Cubic ZrAuCuIn from first principles

This crystal was built from ZrRhCuIn (F-43m) by replacing Rh by Au.

How was it computed?
Structure relaxed by r2SCAN in the program VASP. Also run on that structure: the hybrid HSE06 (VASP) and RPA@r2SCAN (VASP). Relaxed separately: PBEsol (VASP).

Computing times, on virtual CPUs of a shared Intel Xeon server
Method | k-points | One run
r2SCAN (VASP) | 9×9×9 | not given
r2SCAN (GPAW) | 9×9×9 | 2.6 min on 2 CPUs
PBEsol (VASP) | 9×9×9 | not given
MGGAC (VASP) | 9×9×9 | not given
TPSS (VASP) | 9×9×9 | not given
HSE06 (VASP) | 8×8×8 | not given
RPA@r2SCAN (VASP) | n/a | not given
One run is the wall time to compute the 4-atom cell from scratch, at fixed geometry with those k-points, plus any analysis of its bands, orbitals and charges, which differs between methods. HSE06 (VASP) takes its exact exchange from every second k-point along each axis. The RPA's time for a cell covers about twenty starts of its program, on the primitive cell and several k-meshes, which count as one run.

The RPA's numerical error is about 5 meV per atom in a crystal with a clear gap and 15 in one without, or at times three times that, so it doesn't resolve smaller differences. The Fermi velocity is from interpolated bands, which at times puts it 10 to 20% too low. HSE06 tends to make a metal's bands too wide and its moments too large, so a GGA is often nearer to measurement. The density of states is a broadened average over interpolated bands, and can be 20% or more from the value at the Fermi level itself.

What does the calculation predict?
Property | r2SCAN | HSE06 | PBEsol | RPA@r2SCAN
Formation energy (eV/atom) | −0.380 | n/a | −0.368 | −0.375
Volume per atom (Å³) | 18.01 | n/a | 17.61 | n/a
Density of states at E_F (states/eV per atom) | 0.35 | 0.31 | 0.37 | n/a
Mean Fermi velocity (10⁵ m/s) | 6.5 | 7.7 | 6.2 | n/a

It has no band gap in r2SCAN. It has none in HSE06 either.

What is known of its stability?
At 0 K, the machine-learned potential PET-OMat-S finds no imaginary vibration in a supercell of 32 atoms.

Where are the atoms?
The crystal is cubic (F-43m). Its primitive cell in POSCAR format:
ZrAuCuIn
1.0
0 3.3027 3.3027
3.3027 0 3.3027
3.3027 3.3027 0
Cu Zr Au In
1 1 1 1
Direct
0.25 0.25 0.25
0 0 0
0.75 0.75 0.75
0.5 0.5 0.5